Relaxed structures: CBrN

In CBrN at 4 GPa, every Br atom was replaced by F or Cl. Each began in the structure of CBrN, and the atoms and the lattice relaxed at 4 GPa within its symmetry.

CBrN (I4mm), at 4 GPa, relaxed in PBEsol+D3(BJ) (SIESTA):
{"group": "I4mm", "cell": {"a": 4.494, "c": 5.491}, "sites": [["Br", "2a", 0, 0, 0.7202], ["C", "2a", 0, 0, 0.0453], ["N", "2a", 0, 0, 0.2622]]}

CFN (I4mm), at 4 GPa, relaxed in rVV10 (Quantum ESPRESSO):
{"group": "I4mm", "cell": {"a": 3.87, "c": 5.121}, "sites": [["C", "2a", 0, 0, 0.0158], ["F", "2a", 0, 0, 0.7684], ["N", "2a", 0, 0, 0.2435]]}

CFN (I4mm), at 4 GPa, relaxed in PBEsol+D3(BJ) (SIESTA):
{"group": "I4mm", "cell": {"a": 3.82, "c": 5.01}, "sites": [["C", "2a", 0, 0, 0.0142], ["F", "2a", 0, 0, 0.7617], ["N", "2a", 0, 0, 0.2517]]}

CClN (I4mm), at 4 GPa, relaxed in PBEsol+D3(BJ) (SIESTA):
{"group": "I4mm", "cell": {"a": 4.307, "c": 5.392}, "sites": [["C", "2a", 0, 0, 0.0357], ["Cl", "2a", 0, 0, 0.7353], ["N", "2a", 0, 0, 0.2567]]}
